Relaxed structures: CuO

Films of CuO with (101) faces were cut to different thicknesses. Each has the bulk's composition, and bare surfaces. The in-plane lattice was held at the bulk's, and all atoms relaxed.

The (101) surface of CuO (P42/mmc), 5.0 Å film, relaxed in PBE (SIESTA):
8
Lattice="5.9701 0 0 0 2.9518 0 0 0 16.779" pbc="T T F"
O 4.165 1.476 6.581
Cu 5.325 0 6.968
Cu 2.459 1.476 7.276
O 0.567 1.476 7.382
O 2.491 1.476 9.397
Cu 0.599 1.476 9.503
Cu 3.703 0 9.811
O 4.863 1.476 10.198

The (101) surface of CuO (P42/mmc), 7.6 Å film, relaxed in PBEsol (Quantum ESPRESSO):
12
Lattice="5.864 0 0 0 2.8934 0 0 0 19.2984" pbc="T T F"
O 4.1 1.447 6.616
Cu 5.206 0 7.094
Cu 2.362 1.447 7.156
O 0.534 1.447 7.607
O 2.585 1.447 9.207
Cu 3.719 0 9.649
Cu 0.787 1.447 9.649
O 4.853 1.447 10.092
O 1.039 1.447 11.691
Cu 5.076 1.447 12.142
Cu 2.231 0 12.204
O 3.338 1.447 12.682

The (101) surface of CuO (P42/mmc), 7.6 Å film, relaxed in PBE (SIESTA):
12
Lattice="5.9701 0 0 0 2.9518 0 0 0 19.2984" pbc="T T F"
O 4.171 1.476 6.552
Cu 5.298 0 7.055
Cu 2.415 1.476 7.135
O 0.541 1.476 7.591
O 2.632 1.476 9.183
Cu 3.786 0 9.649
Cu 0.801 1.476 9.649
O 4.94 1.476 10.115
O 1.061 1.476 11.708
Cu 2.274 0 12.243
Cu 5.157 1.476 12.163
O 3.401 1.476 12.747

The (101) surface of CuO (P42/mmc), 10.1 Å film, relaxed in PBEsol (Quantum ESPRESSO):
16
Lattice="5.864 0 0 0 2.8934 0 0 0 21.8178" pbc="T T F"
O 4.084 1.447 6.609
Cu 5.177 0 7.112
Cu 2.348 1.447 7.163
O 0.515 1.447 7.634
O 2.644 1.447 9.187
Cu 0.808 1.447 9.603
Cu 3.745 0 9.734
O 4.888 1.447 10.265
O 1.119 1.447 11.552
Cu 2.262 0 12.084
Cu 5.2 1.447 12.215
O 3.363 1.447 12.631
O 5.493 1.447 14.184
Cu 0.83 0 14.706
Cu 3.659 1.447 14.655
O 1.923 1.447 15.209

The (101) surface of CuO (P42/mmc), 10.1 Å film, relaxed in PBE (SIESTA):
16
Lattice="5.9701 0 0 0 2.9518 0 0 0 21.8178" pbc="T T F"
O 4.165 1.476 6.523
Cu 5.282 0 7.047
Cu 2.412 1.476 7.123
O 0.533 1.476 7.587
O 2.688 1.476 9.149
Cu 0.82 1.476 9.588
Cu 3.816 0 9.706
O 4.973 1.476 10.255
O 1.143 1.476 11.563
Cu 2.3 0 12.112
Cu 5.296 1.476 12.23
O 3.428 1.476 12.669
O 5.583 1.476 14.231
Cu 3.704 1.476 14.695
Cu 0.834 0 14.771
O 1.951 1.476 15.294

The (101) surface of CuO (P42/mmc), 12.6 Å film, relaxed in PBEsol (Quantum ESPRESSO):
20
Lattice="5.864 0 0 0 2.8934 0 0 0 24.3371" pbc="T T F"
O 4.082 1.447 6.605
Cu 5.176 0 7.107
Cu 2.346 1.447 7.16
O 0.512 1.447 7.627
O 2.647 1.447 9.178
Cu 0.815 1.447 9.605
Cu 3.739 0 9.741
O 4.885 1.447 10.267
O 1.171 1.447 11.547
Cu 2.289 0 12.169
Cu 5.221 1.447 12.169
O 3.406 1.447 12.79
O 5.556 1.447 14.07
Cu 0.838 0 14.597
Cu 3.762 1.447 14.732
O 1.93 1.447 15.159
O 4.065 1.447 16.71
Cu 5.265 0 17.23
Cu 2.232 1.447 17.177
O 0.495 1.447 17.732

The (101) surface of CuO (P42/mmc), 12.6 Å film, relaxed in PBE (SIESTA):
20
Lattice="5.9701 0 0 0 2.9518 0 0 0 24.3371" pbc="T T F"
O 4.166 1.476 6.5
Cu 5.285 0 7.021
Cu 2.412 1.476 7.094
O 0.533 1.476 7.561
O 2.692 1.476 9.119
Cu 0.829 1.476 9.57
Cu 3.811 0 9.69
O 4.971 1.476 10.235
O 1.194 1.476 11.538
Cu 2.33 0 12.169
Cu 5.315 1.476 12.169
O 3.466 1.476 12.799
O 5.659 1.476 14.102
Cu 0.849 0 14.647
Cu 3.831 1.476 14.767
O 1.968 1.476 15.219
O 4.127 1.476 16.776
Cu 2.248 1.476 17.243
Cu 5.346 0 17.316
O 0.493 1.476 17.837
